Relaxed structures from a DFT study of interstitial Ni in MoSe2 (P63/mmc)

They can include metastable forms and reference structures, such as a clean host or a free molecule. Learned potentials proposed many of the starting structures, and made any amorphous part.

A periodic cell (Mo18NiSe36, charge +2), relaxed in r2SCAN+rVV10:
55
Lattice="9.916 0 0 4.958 8.5875 0 0 0 13.0926" pbc="T T T"
Ni 3.289 1.905 0.56
Se 1.572 0.909 1.586
Se 5.038 0.918 1.583
Se 8.266 0.96 1.607
Se 6.617 3.82 1.599
Se 9.92 3.821 1.599
Se 3.316 3.904 1.583
Se 4.964 6.68 1.604
Se 8.268 6.68 1.599
Se 11.575 6.683 1.599
Mo 3.297 1.902 3.213
Mo 8.259 4.768 3.241
Mo 11.553 4.774 3.249
Mo 9.912 7.617 3.249
Mo 6.615 1.913 3.251
Mo 9.898 1.913 3.255
Mo 4.967 4.771 3.25
Mo 6.606 7.615 3.254
Mo 13.218 7.629 3.252
Se 1.664 0.961 4.891
Se 4.944 0.961 4.888
Se 8.261 0.954 4.917
Se 3.305 3.806 4.886
Se 6.618 3.823 4.914
Se 9.914 3.826 4.914
Se 4.955 6.68 4.917
Se 8.267 6.677 4.913
Se 11.572 6.683 4.916
Se 3.306 1.906 8.198
Se 6.618 1.91 8.185
Se 9.908 1.909 8.184
Se 4.967 4.771 8.184
Se 8.264 4.769 8.201
Se 11.561 4.773 8.184
Se 6.609 7.62 8.184
Se 9.918 7.621 8.184
Se 13.221 7.629 8.194
Mo 1.634 0.944 9.839
Mo 4.986 0.943 9.841
Mo 3.309 3.848 9.84
Mo 8.268 0.961 9.852
Mo 6.613 3.818 9.857
Mo 9.926 3.817 9.855
Mo 4.966 6.679 9.852
Mo 8.268 6.69 9.856
Mo 11.571 6.681 9.851
Se 3.301 1.908 11.424
Se 6.61 1.9 11.5
Se 9.911 1.899 11.499
Se 4.951 4.774 11.5
Se 8.262 4.77 11.5
Se 11.568 4.776 11.502
Se 6.6 7.633 11.499
Se 9.92 7.63 11.502
Se 13.218 7.631 11.498

A periodic cell (Mo18NiSe36, charge +2, atomic moments summing to 1.9 μB), relaxed in r2SCAN+rVV10:
55
Lattice="9.916 0 0 4.958 8.5875 0 0 0 13.0926" pbc="T T T"
Se 1.626 0.943 1.63
Se 8.29 0.948 1.63
Se 4.959 0.958 1.612
Se 3.304 3.822 1.61
Se 6.618 3.825 1.607
Se 9.919 3.825 1.623
Se 4.961 6.714 1.631
Se 8.268 6.685 1.623
Se 11.573 6.686 1.624
Mo 3.31 1.913 3.26
Mo 6.599 1.915 3.261
Mo 9.91 1.922 3.296
Mo 4.955 4.76 3.261
Mo 8.26 4.772 3.276
Mo 11.572 4.772 3.277
Mo 6.618 7.627 3.296
Mo 9.916 7.639 3.276
Mo 13.212 7.632 3.297
Se 1.665 0.966 4.936
Se 4.959 0.971 4.929
Se 8.252 0.967 4.941
Se 3.317 3.815 4.929
Se 6.603 3.816 4.929
Se 9.918 3.832 4.943
Se 4.959 6.668 4.939
Se 8.275 6.679 4.944
Se 11.565 6.681 4.945
Se 3.309 1.907 8.142
Se 6.598 1.909 8.142
Se 9.915 1.919 8.147
Se 4.956 4.756 8.142
Se 6.623 7.621 8.145
Se 8.271 4.771 8.157
Se 11.557 4.772 8.157
Se 9.915 7.617 8.158
Se 13.209 7.622 8.15
Mo 4.958 0.948 9.81
Mo 1.661 0.955 9.791
Mo 8.256 0.963 9.789
Mo 3.303 3.816 9.809
Mo 6.613 3.816 9.81
Mo 9.918 3.827 9.825
Mo 4.965 6.665 9.789
Mo 8.274 6.672 9.824
Mo 11.562 6.674 9.827
Se 3.301 1.902 11.463
Se 6.607 1.903 11.463
Se 9.913 1.875 11.457
Se 4.955 4.763 11.463
Se 8.255 4.762 11.479
Se 11.569 4.764 11.476
Se 6.585 7.64 11.457
Se 9.914 7.63 11.474
Se 13.25 7.646 11.452
Ni 14.858 8.578 13.09

A periodic cell (Mo18NiSe36), relaxed in r2SCAN+rVV10:
55
Lattice="9.916 0 0 4.958 8.5875 0 0 0 13.0926" pbc="T T T"
Ni 3.282 1.9 0.583
Se 1.548 0.898 1.585
Se 5.055 0.912 1.585
Se 8.263 0.962 1.642
Se 6.62 3.823 1.634
Se 9.914 3.823 1.632
Se 3.316 3.922 1.582
Se 4.962 6.677 1.64
Se 8.266 6.676 1.631
Se 11.572 6.682 1.639
Mo 3.298 1.903 3.225
Mo 6.617 1.921 3.301
Mo 9.899 1.92 3.302
Mo 4.972 4.769 3.299
Mo 8.263 4.77 3.292
Mo 11.553 4.77 3.294
Mo 6.611 7.612 3.3
Mo 9.908 7.618 3.295
Mo 13.218 7.63 3.295
Se 1.68 0.97 4.917
Se 4.931 0.97 4.915
Se 3.306 3.786 4.915
Se 8.263 0.954 4.96
Se 6.619 3.823 4.96
Se 9.917 3.822 4.957
Se 4.958 6.678 4.959
Se 8.266 6.68 4.956
Se 11.57 6.68 4.956
Se 6.613 1.909 8.147
Se 9.91 1.908 8.146
Se 4.961 4.771 8.146
Se 11.565 4.773 8.146
Se 6.608 7.626 8.145
Se 9.917 7.628 8.146
Se 3.304 1.907 8.166
Se 8.264 4.77 8.156
Se 13.221 7.632 8.155
Mo 1.639 0.946 9.803
Mo 4.978 0.946 9.806
Mo 8.267 0.961 9.811
Mo 3.308 3.84 9.807
Mo 6.613 3.818 9.809
Mo 9.925 3.817 9.809
Mo 4.966 6.679 9.81
Mo 8.268 6.687 9.809
Mo 11.57 6.68 9.807
Se 3.3 1.906 11.439
Se 6.61 1.905 11.468
Se 9.916 1.902 11.467
Se 4.957 4.77 11.467
Se 8.264 4.769 11.466
Se 11.568 4.773 11.468
Se 6.608 7.632 11.468
Se 9.919 7.628 11.469
Se 13.22 7.631 11.466

A periodic cell (Mo18NiSe36, charge +1, atomic moments summing to 0.9 μB), relaxed in r2SCAN+rVV10:
55
Lattice="9.916 0 0 4.958 8.5875 0 0 0 13.0926" pbc="T T T"
Ni 3.295 1.903 0.56
Se 1.567 0.907 1.587
Se 5.042 0.916 1.585
Se 8.265 0.961 1.617
Se 6.616 3.821 1.61
Se 9.916 3.821 1.609
Se 3.313 3.909 1.584
Se 4.962 6.679 1.615
Se 8.266 6.68 1.609
Se 11.573 6.683 1.612
Mo 3.298 1.903 3.222
Mo 6.616 1.917 3.271
Mo 9.899 1.915 3.273
Mo 4.968 4.77 3.27
Mo 8.261 4.769 3.26
Mo 11.553 4.772 3.268
Mo 6.609 7.614 3.273
Mo 9.91 7.617 3.268
Mo 13.218 7.63 3.268
Se 1.669 0.964 4.902
Se 4.942 0.963 4.9
Se 8.262 0.953 4.932
Se 3.305 3.8 4.899
Se 6.619 3.823 4.931
Se 9.914 3.824 4.93
Se 4.956 6.679 4.932
Se 8.267 6.677 4.929
Se 11.572 6.681 4.931
Se 3.305 1.907 8.185
Se 6.617 1.911 8.17
Se 9.907 1.909 8.169
Se 4.965 4.773 8.169
Se 8.264 4.77 8.185
Se 11.561 4.774 8.169
Se 6.608 7.622 8.169
Se 9.917 7.622 8.169
Se 13.221 7.631 8.18
Mo 1.635 0.944 9.824
Mo 4.984 0.943 9.825
Mo 8.267 0.961 9.837
Mo 3.308 3.846 9.825
Mo 6.612 3.818 9.838
Mo 9.925 3.817 9.837
Mo 4.966 6.679 9.836
Mo 8.267 6.689 9.838
Mo 11.569 6.68 9.834
Se 3.302 1.906 11.427
Se 6.609 1.902 11.49
Se 9.914 1.9 11.489
Se 4.953 4.772 11.49
Se 8.263 4.77 11.49
Se 11.569 4.774 11.491
Se 6.604 7.634 11.49
Se 9.92 7.631 11.491
Se 13.219 7.631 11.488

A periodic cell (Mo38NiSe76), relaxed in r2SCAN+rVV10:
115
Lattice="-11.5687 -8.5875 0 -13.2214 5.725 0 -6.6107 0 -13.0926" pbc="T T T"
Ni -28.108 -0.958 -12.512
Se -16.626 -7.69 -11.514
Se -24.783 -4.786 -11.459
Se -21.487 -4.77 -11.458
Se -18.189 -4.764 -11.47
Se -14.871 -4.661 -11.514
Se -26.347 -1.961 -11.513
Se -23.122 -1.908 -11.458
Se -19.832 -1.905 -11.457
Se -16.535 -1.895 -11.459
Se -13.212 -1.894 -11.459
Se -9.915 -1.906 -11.456
Se -24.78 0.961 -11.469
Se -21.484 0.953 -11.456
Se -18.183 0.954 -11.457
Se -14.873 0.952 -11.458
Se -11.568 0.955 -11.456
Se -8.28 0.956 -11.458
Se -19.84 3.803 -11.458
Se -16.527 3.806 -11.47
Mo -14.874 -6.679 -9.863
Mo -18.194 -6.664 -9.8
Mo -26.446 -3.835 -9.801
Mo -23.138 -3.817 -9.799
Mo -19.835 -3.813 -9.8
Mo -16.544 -3.809 -9.801
Mo -13.202 -3.809 -9.8
Mo -21.481 -0.954 -9.794
Mo -14.873 -0.954 -9.799
Mo -8.263 -0.952 -9.798
Mo -24.775 -0.939 -9.799
Mo -18.181 -0.949 -9.795
Mo -11.566 -0.949 -9.793
Mo -23.134 1.911 -9.798
Mo -19.835 1.906 -9.794
Mo -16.527 1.905 -9.8
Mo -13.22 1.905 -9.794
Mo -9.92 1.91 -9.794
Mo -18.176 4.752 -9.799
Se -16.509 -7.622 -8.178
Se -14.874 -4.792 -8.179
Se -26.462 -1.898 -8.179
Se -21.485 -4.768 -8.137
Se -18.181 -4.768 -8.138
Se -11.566 -4.768 -8.136
Se -23.138 -1.909 -8.136
Se -19.831 -1.909 -8.135
Se -16.525 -1.908 -8.137
Se -13.221 -1.907 -8.136
Se -9.914 -1.907 -8.136
Se -21.486 0.954 -8.134
Se -18.179 0.956 -8.135
Se -14.875 0.952 -8.137
Se -11.569 0.956 -8.132
Se -8.263 0.956 -8.136
Se -19.832 3.817 -8.136
Se -16.527 3.814 -8.138
Se -13.222 3.817 -8.137
Se -18.178 -6.681 -4.933
Se -14.876 -6.679 -4.933
Se -11.578 -6.677 -4.941
Se -23.14 -3.826 -4.94
Se -19.829 -3.825 -4.939
Se -16.525 -3.818 -4.933
Se -13.223 -3.816 -4.933
Se -9.921 -3.81 -4.939
Se -21.484 -0.954 -4.925
Se -18.171 -0.953 -4.938
Se -14.871 -0.955 -4.932
Se -11.57 -0.952 -4.932
Se -8.263 -0.953 -4.932
Se -4.957 -0.952 -4.933
Se -19.826 1.915 -4.94
Se -16.525 1.909 -4.932
Se -13.222 1.906 -4.932
Se -9.916 1.907 -4.932
Se -14.875 4.771 -4.934
Mo -13.225 -7.634 -3.274
Mo -21.485 -4.771 -3.276
Mo -18.178 -4.775 -3.273
Mo -14.873 -4.772 -3.271
Mo -11.568 -4.772 -3.277
Mo -8.263 -4.751 -3.284
Mo -23.156 -1.919 -3.285
Mo -19.814 -1.919 -3.282
Mo -16.523 -1.909 -3.273
Mo -13.22 -1.909 -3.271
Mo -9.917 -1.906 -3.273
Mo -6.609 -1.906 -3.273
Mo -18.18 0.953 -3.276
Mo -14.875 0.952 -3.271
Mo -11.569 0.954 -3.271
Mo -8.263 0.954 -3.271
Mo -4.958 0.954 -3.271
Mo -16.527 3.816 -3.273
Mo -13.223 3.814 -3.274
Se -21.486 -0.955 -1.655
Se -14.874 -6.679 -1.611
Se -11.571 -6.681 -1.618
Se -23.14 -3.818 -1.618
Se -19.829 -3.819 -1.616
Se -16.525 -3.817 -1.612
Se -13.219 -3.818 -1.612
Se -9.916 -3.813 -1.617
Se -6.609 -3.814 -1.617
Se -18.175 -0.955 -1.616
Se -14.871 -0.955 -1.61
Se -11.568 -0.953 -1.61
Se -8.263 -0.953 -1.612
Se -4.957 -0.953 -1.611
Se -16.527 1.908 -1.612
Se -13.222 1.908 -1.611
Se -9.916 1.91 -1.611
Se -6.61 1.907 -1.61
Se -14.875 4.771 -1.612

A periodic cell (Mo38NiSe76, charge +1, atomic moments summing to 0.9 μB), relaxed in r2SCAN+rVV10:
115
Lattice="-11.5687 -8.5875 0 -13.2214 5.725 0 -6.6107 0 -13.0926" pbc="T T T"
Ni -28.099 -0.955 -12.546
Se -16.611 -7.681 -11.5
Se -24.778 -4.79 -11.474
Se -21.487 -4.771 -11.473
Se -18.189 -4.764 -11.482
Se -14.873 -4.674 -11.5
Se -26.359 -1.955 -11.5
Se -23.115 -1.909 -11.474
Se -19.83 -1.904 -11.473
Se -16.536 -1.887 -11.475
Se -13.21 -1.887 -11.474
Se -9.916 -1.905 -11.473
Se -24.779 0.961 -11.481
Se -21.483 0.951 -11.473
Se -18.184 0.955 -11.473
Se -14.872 0.953 -11.474
Se -11.569 0.955 -11.473
Se -8.287 0.955 -11.474
Se -19.846 3.799 -11.474
Se -16.527 3.805 -11.482
Mo -14.874 -6.679 -9.861
Mo -18.199 -6.669 -9.821
Mo -26.442 -3.838 -9.821
Mo -23.137 -3.817 -9.814
Mo -19.832 -3.814 -9.817
Mo -16.544 -3.804 -9.821
Mo -13.203 -3.804 -9.821
Mo -21.479 -0.955 -9.811
Mo -14.874 -0.953 -9.814
Mo -8.265 -0.954 -9.814
Mo -24.771 -0.944 -9.821
Mo -18.181 -0.948 -9.811
Mo -11.565 -0.948 -9.81
Mo -23.136 1.909 -9.816
Mo -19.836 1.904 -9.811
Mo -16.528 1.908 -9.817
Mo -13.219 1.903 -9.81
Mo -9.923 1.91 -9.81
Mo -18.181 4.75 -9.821
Se -16.519 -7.628 -8.189
Se -21.485 -4.767 -8.154
Se -18.182 -4.768 -8.156
Se -14.874 -4.779 -8.189
Se -11.566 -4.768 -8.156
Se -26.451 -1.903 -8.189
Se -23.134 -1.908 -8.153
Se -19.83 -1.909 -8.151
Se -16.527 -1.905 -8.153
Se -13.219 -1.905 -8.153
Se -9.914 -1.908 -8.153
Se -21.487 0.954 -8.151
Se -18.179 0.957 -8.152
Se -14.877 0.953 -8.154
Se -8.267 0.956 -8.153
Se -19.834 3.816 -8.153
Se -16.527 3.814 -8.156
Se -13.221 3.814 -8.154
Se -11.569 0.955 -8.147
Se -18.179 -6.682 -4.932
Se -14.878 -6.679 -4.931
Se -11.582 -6.678 -4.943
Se -23.144 -3.828 -4.942
Se -19.828 -3.828 -4.942
Se -16.524 -3.818 -4.931
Se -13.223 -3.816 -4.93
Se -9.924 -3.806 -4.942
Se -21.485 -0.954 -4.93
Se -18.168 -0.953 -4.942
Se -14.871 -0.955 -4.93
Se -8.264 -0.95 -4.93
Se -4.957 -0.951 -4.931
Se -11.571 -0.95 -4.93
Se -19.826 1.918 -4.942
Se -16.527 1.908 -4.93
Se -13.225 1.905 -4.93
Se -9.918 1.908 -4.93
Se -14.878 4.769 -4.931
Mo -13.226 -7.632 -3.273
Mo -21.486 -4.768 -3.275
Mo -18.179 -4.775 -3.274
Mo -14.874 -4.772 -3.27
Mo -11.567 -4.772 -3.276
Mo -8.264 -4.743 -3.288
Mo -23.163 -1.922 -3.289
Mo -19.809 -1.922 -3.288
Mo -16.524 -1.908 -3.273
Mo -13.22 -1.908 -3.27
Mo -9.919 -1.904 -3.273
Mo -6.609 -1.905 -3.273
Mo -18.183 0.953 -3.275
Mo -14.876 0.952 -3.27
Mo -11.571 0.956 -3.27
Mo -8.264 0.956 -3.27
Mo -4.959 0.955 -3.27
Mo -16.529 3.817 -3.271
Mo -13.224 3.813 -3.273
Se -21.486 -0.954 -1.688
Se -14.876 -6.68 -1.611
Se -11.575 -6.683 -1.619
Se -23.145 -3.819 -1.619
Se -19.827 -3.819 -1.619
Se -16.526 -3.818 -1.613
Se -13.219 -3.818 -1.613
Se -9.916 -3.81 -1.619
Se -6.613 -3.81 -1.619
Se -18.175 -0.958 -1.619
Se -14.873 -0.956 -1.611
Se -11.569 -0.951 -1.61
Se -8.264 -0.952 -1.613
Se -4.958 -0.953 -1.611
Se -16.531 1.906 -1.613
Se -13.226 1.907 -1.611
Se -9.917 1.912 -1.613
Se -6.61 1.907 -1.611
Se -14.877 4.77 -1.613

A periodic cell (Mo18NiSe36, charge +2, net moment 2 μB), relaxed in HSE06:
55
Lattice="9.916 0 0 4.958 8.5875 0 0 0 13.0926" pbc="T T T"
Se 4.958 0.955 1.636
Se 3.302 3.823 1.635
Se 6.617 3.825 1.631
Se 1.627 0.944 1.664
Se 8.29 0.948 1.661
Se 9.917 3.825 1.65
Se 4.961 6.712 1.662
Se 8.266 6.684 1.65
Se 11.571 6.686 1.651
Mo 3.311 1.914 3.262
Mo 6.598 1.914 3.262
Mo 9.912 1.923 3.304
Mo 4.954 4.76 3.262
Mo 8.257 4.77 3.282
Mo 11.569 4.771 3.282
Mo 6.618 7.626 3.304
Mo 9.914 7.638 3.282
Mo 13.209 7.63 3.303
Se 1.667 0.966 4.92
Se 4.959 0.972 4.908
Se 8.249 0.968 4.921
Se 3.317 3.814 4.908
Se 6.6 3.814 4.908
Se 9.918 3.832 4.927
Se 4.959 6.666 4.921
Se 8.275 6.678 4.928
Se 11.563 6.68 4.928
Se 3.31 1.907 8.159
Se 6.599 1.909 8.158
Se 9.916 1.922 8.165
Se 4.956 4.755 8.159
Se 8.273 4.773 8.178
Se 11.556 4.773 8.178
Se 6.625 7.621 8.165
Se 9.915 7.616 8.178
Se 13.206 7.621 8.167
Mo 1.664 0.958 9.784
Mo 4.96 0.95 9.804
Mo 8.256 0.963 9.781
Mo 3.304 3.817 9.804
Mo 6.616 3.817 9.803
Mo 9.92 3.828 9.824
Mo 4.964 6.665 9.781
Mo 8.276 6.674 9.824
Mo 11.562 6.673 9.825
Se 3.303 1.902 11.435
Se 6.608 1.904 11.436
Se 9.913 1.876 11.425
Se 4.957 4.763 11.436
Se 6.585 7.64 11.426
Se 13.248 7.644 11.419
Se 8.256 4.762 11.455
Se 11.571 4.764 11.451
Se 9.915 7.632 11.451
Ni 14.862 8.58 13.09

A periodic cell (Mo18NiSe36, charge +1, net moment 1 μB), relaxed in HSE06:
55
Lattice="9.916 0 0 4.958 8.5875 0 0 0 13.0926" pbc="T T T"
Ni 3.299 1.906 0.496
Se 1.575 0.911 1.684
Se 5.033 0.914 1.682
Se 8.263 0.959 1.678
Se 6.615 3.821 1.672
Se 9.914 3.821 1.672
Se 3.307 3.905 1.682
Se 4.961 6.678 1.677
Se 8.264 6.677 1.671
Se 11.569 6.68 1.673
Mo 3.3 1.904 3.288
Mo 6.621 1.917 3.317
Mo 9.897 1.915 3.319
Mo 4.97 4.774 3.317
Mo 8.261 4.769 3.305
Mo 11.55 4.777 3.316
Mo 6.607 7.612 3.318
Mo 9.913 7.613 3.316
Mo 13.217 7.63 3.314
Se 1.657 0.957 4.935
Se 4.953 0.957 4.932
Se 3.305 3.811 4.933
Se 8.262 0.953 4.956
Se 6.62 3.822 4.954
Se 9.911 3.822 4.954
Se 4.957 6.678 4.957
Se 8.265 6.673 4.954
Se 11.569 6.68 4.957
Se 6.623 1.912 8.144
Se 9.904 1.911 8.145
Se 4.968 4.778 8.144
Se 11.559 4.779 8.143
Se 6.606 7.62 8.144
Se 9.919 7.62 8.143
Se 3.306 1.908 8.154
Se 8.264 4.771 8.164
Se 13.22 7.631 8.162
Mo 1.628 0.94 9.769
Mo 4.992 0.938 9.77
Mo 8.267 0.963 9.792
Mo 6.611 3.817 9.792
Mo 9.926 3.816 9.792
Mo 3.308 3.855 9.77
Mo 4.967 6.678 9.792
Mo 8.267 6.69 9.792
Mo 11.565 6.677 9.791
Se 3.307 1.907 11.316
Se 6.612 1.903 11.425
Se 9.915 1.901 11.425
Se 4.955 4.772 11.426
Se 8.264 4.77 11.425
Se 11.571 4.773 11.427
Se 6.605 7.634 11.425
Se 9.921 7.632 11.427
Se 13.22 7.631 11.425

A periodic cell (Mo18NiSe36, charge +2), relaxed in HSE06:
55
Lattice="9.916 0 0 4.958 8.5875 0 0 0 13.0926" pbc="T T T"
Ni 3.294 1.906 0.553
Se 1.578 0.912 1.617
Se 5.032 0.919 1.615
Se 8.264 0.957 1.627
Se 6.614 3.819 1.62
Se 9.916 3.821 1.621
Se 3.312 3.9 1.615
Se 4.961 6.68 1.626
Se 8.266 6.678 1.621
Se 11.574 6.683 1.619
Mo 3.298 1.902 3.206
Mo 8.259 4.768 3.243
Mo 11.554 4.777 3.249
Mo 9.915 7.617 3.249
Mo 6.617 1.912 3.251
Mo 9.898 1.91 3.253
Mo 4.966 4.773 3.25
Mo 6.604 7.616 3.253
Mo 13.219 7.63 3.256
Se 1.662 0.96 4.872
Se 4.945 0.959 4.869
Se 8.261 0.954 4.897
Se 3.303 3.806 4.867
Se 6.615 3.821 4.894
Se 9.913 3.823 4.893
Se 4.956 6.678 4.898
Se 8.266 6.676 4.893
Se 11.57 6.68 4.897
Se 3.307 1.907 8.217
Se 6.618 1.911 8.205
Se 9.91 1.91 8.204
Se 4.966 4.773 8.204
Se 8.265 4.77 8.219
Se 11.563 4.775 8.203
Se 6.61 7.623 8.204
Se 9.919 7.623 8.204
Se 13.222 7.631 8.213
Mo 1.634 0.944 9.839
Mo 4.985 0.942 9.84
Mo 8.268 0.962 9.849
Mo 3.309 3.847 9.84
Mo 4.966 6.679 9.849
Mo 11.569 6.68 9.848
Mo 6.612 3.818 9.854
Mo 9.925 3.817 9.852
Mo 8.268 6.689 9.852
Se 3.304 1.908 11.399
Se 6.613 1.901 11.478
Se 9.911 1.901 11.478
Se 4.953 4.777 11.479
Se 8.264 4.771 11.479
Se 11.569 4.777 11.481
Se 6.602 7.632 11.477
Se 9.921 7.63 11.48
Se 13.22 7.632 11.477

A periodic cell (Mo18NiSe36, charge +2, net moment 2 μB), relaxed in DD-RSH-CAM:
55
Lattice="9.916 0 0 4.958 8.5875 0 0 0 13.0926" pbc="T T T"
Se 4.958 0.957 1.641
Se 3.303 3.823 1.64
Se 6.616 3.824 1.636
Se 1.638 0.95 1.679
Se 8.278 0.956 1.677
Se 9.917 3.825 1.655
Se 4.962 6.698 1.678
Se 8.267 6.683 1.655
Se 11.571 6.686 1.655
Mo 3.315 1.916 3.272
Mo 6.594 1.915 3.274
Mo 9.912 1.924 3.312
Mo 4.953 4.756 3.273
Mo 8.255 4.769 3.288
Mo 11.57 4.771 3.287
Mo 6.62 7.626 3.312
Mo 9.914 7.638 3.287
Mo 13.209 7.629 3.31
Se 1.668 0.967 4.928
Se 4.959 0.97 4.918
Se 8.25 0.968 4.929
Se 3.316 3.815 4.918
Se 6.602 3.815 4.918
Se 9.918 3.833 4.933
Se 4.959 6.666 4.93
Se 8.276 6.678 4.934
Se 11.563 6.68 4.933
Se 3.311 1.907 8.153
Se 6.598 1.909 8.152
Se 9.916 1.922 8.156
Se 4.956 4.754 8.153
Se 8.272 4.772 8.168
Se 11.558 4.772 8.168
Se 6.625 7.621 8.156
Se 9.915 7.618 8.168
Se 13.205 7.621 8.158
Mo 4.96 0.949 9.799
Mo 1.665 0.959 9.777
Mo 8.255 0.963 9.773
Mo 3.304 3.817 9.799
Mo 6.618 3.818 9.798
Mo 9.921 3.831 9.813
Mo 4.963 6.664 9.774
Mo 8.28 6.673 9.812
Mo 11.558 6.671 9.814
Se 3.303 1.902 11.432
Se 6.608 1.905 11.431
Se 9.913 1.89 11.41
Se 4.957 4.763 11.431
Se 8.257 4.763 11.45
Se 11.57 4.764 11.446
Se 6.596 7.633 11.41
Se 9.915 7.631 11.445
Se 13.237 7.638 11.404
Ni 14.862 8.581 13.09

A periodic cell (Mo18NiSe36, charge +1, net moment 1 μB), relaxed in DD-RSH-CAM:
55
Lattice="9.916 0 0 4.958 8.5875 0 0 0 13.0926" pbc="T T T"
Ni 3.295 1.904 0.474
Se 1.564 0.905 1.706
Se 5.042 0.909 1.705
Se 8.263 0.96 1.693
Se 6.616 3.821 1.687
Se 9.915 3.821 1.688
Se 3.307 3.915 1.704
Se 4.962 6.678 1.692
Se 8.265 6.678 1.687
Se 11.568 6.68 1.688
Mo 3.299 1.903 3.308
Mo 6.622 1.918 3.335
Mo 9.894 1.916 3.338
Mo 4.972 4.775 3.335
Mo 8.262 4.77 3.321
Mo 11.549 4.778 3.335
Mo 6.606 7.609 3.337
Mo 9.914 7.611 3.334
Mo 13.217 7.629 3.33
Se 1.657 0.957 4.953
Se 4.954 0.958 4.951
Se 8.261 0.952 4.975
Se 3.306 3.811 4.951
Se 6.622 3.824 4.971
Se 9.91 3.823 4.972
Se 4.955 6.678 4.975
Se 8.266 6.672 4.972
Se 11.57 6.68 4.975
Se 3.306 1.908 8.127
Se 6.628 1.914 8.126
Se 9.899 1.911 8.127
Se 4.973 4.782 8.126
Se 11.554 4.782 8.125
Se 6.605 7.616 8.127
Se 9.919 7.614 8.125
Se 8.265 4.772 8.152
Se 13.219 7.631 8.151
Mo 1.625 0.938 9.744
Mo 4.997 0.935 9.744
Mo 3.309 3.861 9.744
Mo 8.267 0.963 9.78
Mo 6.61 3.817 9.779
Mo 9.927 3.815 9.779
Mo 4.967 6.678 9.78
Mo 8.267 6.691 9.779
Mo 11.563 6.676 9.779
Se 3.308 1.908 11.266
Se 6.608 1.901 11.412
Se 9.918 1.9 11.412
Se 4.952 4.77 11.412
Se 8.264 4.77 11.413
Se 11.573 4.771 11.414
Se 6.606 7.637 11.412
Se 9.92 7.635 11.414
Se 13.219 7.63 11.414

A periodic cell (Mo18NiSe36), relaxed in DD-RSH-CAM:
55
Lattice="9.916 0 0 4.958 8.5875 0 0 0 13.0926" pbc="T T T"
Ni 3.286 1.899 0.581
Se 1.55 0.898 1.61
Se 5.052 0.912 1.612
Se 3.314 3.919 1.61
Se 8.262 0.959 1.662
Se 6.619 3.823 1.658
Se 9.911 3.822 1.655
Se 4.959 6.678 1.661
Se 8.264 6.675 1.654
Se 11.571 6.681 1.661
Mo 3.299 1.903 3.213
Mo 6.618 1.919 3.3
Mo 9.898 1.918 3.3
Mo 4.971 4.77 3.299
Mo 8.263 4.771 3.294
Mo 11.553 4.77 3.293
Mo 6.61 7.613 3.299
Mo 9.909 7.618 3.294
Mo 13.218 7.63 3.297
Se 1.681 0.971 4.893
Se 4.928 0.971 4.892
Se 8.262 0.954 4.939
Se 3.305 3.783 4.892
Se 6.617 3.821 4.938
Se 9.917 3.82 4.936
Se 4.958 6.678 4.938
Se 8.265 6.681 4.935
Se 11.567 6.678 4.934
Se 3.305 1.908 8.184
Se 6.613 1.909 8.169
Se 9.912 1.908 8.168
Se 4.96 4.772 8.168
Se 8.264 4.771 8.177
Se 11.567 4.773 8.168
Se 6.609 7.628 8.167
Se 9.918 7.63 8.168
Se 13.222 7.632 8.176
Mo 1.642 0.948 9.805
Mo 4.976 0.948 9.807
Mo 8.267 0.961 9.81
Mo 3.309 3.837 9.808
Mo 6.612 3.818 9.808
Mo 9.925 3.817 9.809
Mo 4.966 6.679 9.81
Mo 8.268 6.687 9.809
Mo 11.569 6.68 9.807
Se 3.302 1.906 11.416
Se 6.612 1.906 11.446
Se 9.916 1.904 11.446
Se 4.959 4.771 11.446
Se 8.265 4.77 11.444
Se 11.568 4.774 11.447
Se 6.609 7.632 11.446
Se 9.92 7.629 11.447
Se 13.221 7.631 11.444

A periodic cell (Mo18NiSe36, charge +2, net moment 2 μB), relaxed in DD-RSH-CAM:
55
Lattice="9.916 0 0 4.958 8.5875 0 0 0 13.0926" pbc="T T T"
Ni 3.296 1.909 0.495
Se 6.621 3.824 1.646
Se 9.908 3.821 1.646
Se 8.262 6.673 1.645
Se 11.57 6.682 1.642
Se 1.562 0.904 1.682
Se 5.045 0.92 1.667
Se 8.264 0.96 1.656
Se 3.316 3.913 1.669
Se 4.963 6.679 1.655
Mo 3.297 1.902 3.249
Mo 6.623 1.92 3.289
Mo 9.891 1.916 3.295
Mo 4.976 4.774 3.288
Mo 8.262 4.77 3.278
Mo 11.547 4.778 3.282
Mo 6.606 7.607 3.294
Mo 9.913 7.611 3.281
Mo 13.216 7.628 3.289
Se 1.656 0.956 4.912
Se 4.953 0.954 4.904
Se 8.26 0.953 4.934
Se 3.302 3.812 4.902
Se 6.621 3.822 4.934
Se 9.913 3.826 4.932
Se 4.956 6.676 4.934
Se 8.27 6.673 4.932
Se 11.566 6.677 4.93
Se 3.306 1.907 8.179
Se 6.624 1.913 8.168
Se 9.902 1.911 8.169
Se 4.97 4.779 8.168
Se 8.265 4.772 8.192
Se 11.557 4.78 8.167
Se 6.606 7.618 8.168
Se 9.92 7.617 8.167
Se 13.219 7.63 8.186
Mo 1.622 0.937 9.794
Mo 5 0.934 9.794
Mo 8.267 0.962 9.818
Mo 6.611 3.818 9.822
Mo 9.927 3.816 9.82
Mo 3.309 3.863 9.794
Mo 4.966 6.678 9.818
Mo 8.268 6.692 9.821
Mo 11.566 6.677 9.821
Se 3.308 1.907 11.309
Se 6.616 1.899 11.45
Se 9.911 1.899 11.45
Se 4.954 4.778 11.451
Se 8.265 4.771 11.45
Se 11.569 4.775 11.456
Se 6.601 7.631 11.45
Se 9.922 7.629 11.456
Se 13.219 7.63 11.451
